Computed properties of Nb3Ru2Mo4 (P-3m1)

Nb3Ru2Mo4 was derived from Nb3W2Mo4 (P-3m1) by replacing W by Ru.

Method
We optimised the atoms and lattice with plane-wave r2SCAN in our DFT code, keeping the symmetry. For comparison we relaxed it with the hybrid HSE06 (our DFT code), PBEsol (our DFT code) and the machine-learned potential MACE-MPA-0.

Computing times, on virtual CPUs of a shared AMD EPYC server
Method | k-points | One run
r2SCAN (our DFT code) | 8×8×4 | 34 s on 1 CPU
PBEsol (our DFT code) | 8×8×4 | 20 s on 1 CPU
SCAN (VASP) | 8×8×4 | not given
r2SCAN-L (VASP) | 8×8×4 | not given
HSE06 (our DFT code) | 8×8×4 | 46 s on 6 CPUs
MACE-MPA-0 | n/a | under 1 s on 1 CPU
One run is the wall time to compute the 9-atom cell from scratch, at fixed geometry with those k-points, plus any analysis of its bands, orbitals and charges, which differs between methods.

HSE06 tends to make a metal's bands too wide and its moments too large, so a GGA is often nearer to measurement. The density of states is a broadened average over interpolated bands, and can be 20% or more from the value at the Fermi level itself.

Structure
The crystal is trigonal (P-3m1). Its primitive cell in extended XYZ format, in Å:
9
Lattice="4.4868 0 0 -2.2434 3.8857 0 0 0 8.185" pbc="T T T"
Nb 0 0 0
Nb 0 2.59 3.617
Nb 2.243 1.295 4.568
Mo 0 0 2.729
Mo 0 0 5.456
Mo 0 2.59 0.88
Mo 2.243 1.295 7.305
Ru 0 2.59 6.368
Ru 2.243 1.295 1.817

Properties
Property | r2SCAN | HSE06 | PBEsol | MACE-MPA-0
Formation energy (eV/atom) | 0.017 | 0.017 | 0.024 | −0.004
Volume per atom (Å³) | 15.86 | 15.61 | 15.54 | 16.10
Bulk modulus (GPa) | 246 | n/a | 254 | 275
Density of states at E_F (states/eV per atom) | 0.93 | 0.76 | 0.99 | n/a
Shear modulus (GPa) | 96 | n/a | 99 | 76
Debye temperature from elasticity (K) | 411 | n/a | 415 | 369
Highest phonon at Γ (cm⁻¹) | n/a | n/a | 242 | 214

It has no band gap in r2SCAN, and the states at the Fermi level are mainly Mo d, Ru d and Nb d. It has none in HSE06 either.

Stability
At 0 K, PBEsol finds no imaginary vibration at the zone centre.